Crystal record: MgCaCl4 (P2/m)

MgCaCl4 was modelled from MgCdCl4 (P2/m; itself made from CdCl2 by substitution) by replacing Cd by Ca.

We optimised the atoms and lattice with plane-wave PBE+D3(BJ) in VASP, keeping the symmetry. We then ran the hybrid HSE06@PBE (GPAW) and GLLB-SC (GPAW) on the result.

Computing times, on virtual CPUs of a shared server
Method | k-points | One run
PBE+D3(BJ) (VASP) | 5×7×4 | not given
GLLB-SC (GPAW) | 5×7×4 | 2.7 min on 2 CPUs
HSE06@PBE (GPAW) | 3×4×3 | 1.7 min on 2 CPUs
One run is the wall time to compute the 6-atom cell from scratch, at fixed geometry with those k-points, plus any analysis of its bands, orbitals and charges, which differs between methods.

Band gap (eV): PBE+D3(BJ) gives 4.98, HSE06@PBE gives 6.44, GLLB-SC gives 8.78
Formation energy (eV/atom): PBE+D3(BJ) gives −2.242
Volume per atom (Å³): PBE+D3(BJ) gives 24.77
Mean static permittivity: PBE+D3(BJ) gives 5.7
Bulk modulus (GPa): PBE+D3(BJ) gives 21
Harmonic-mean electron mass (m_e): PBE+D3(BJ) gives 0.514, GLLB-SC gives 0.526
Harmonic-mean hole mass (m_e): PBE+D3(BJ) gives 1.29, GLLB-SC gives 1.48
Mean electronic permittivity: PBE+D3(BJ) gives 2.85
Shear modulus (GPa): PBE+D3(BJ) gives 11
Highest TO phonon at Γ (cm⁻¹): PBE+D3(BJ) gives 322

In PBE+D3(BJ) the gap is direct; the valence edge is mainly Cl p; the conduction edge is mainly Ca d, Mg s and Cl s.

At 0 K, PBE+D3(BJ) finds no imaginary vibration at the zone centre.

The crystal is monoclinic (P2/m). Its primitive cell in POSCAR format:
MgCaCl4
1.0
6.1731 0 -0.1065
0 3.838 0
-2.2777 0 6.3114
Mg Cl Ca
1 4 1
Direct
0 0.5 0.5
0.2389 0 0.7256
0.7611 0 0.2744
0.2419 0.5 0.2714
0.7581 0.5 0.7286
0 0 0

Ca has 6 Cl at 2.70 to 2.74 Å; Mg has 6 Cl at 2.49 to 2.56 Å.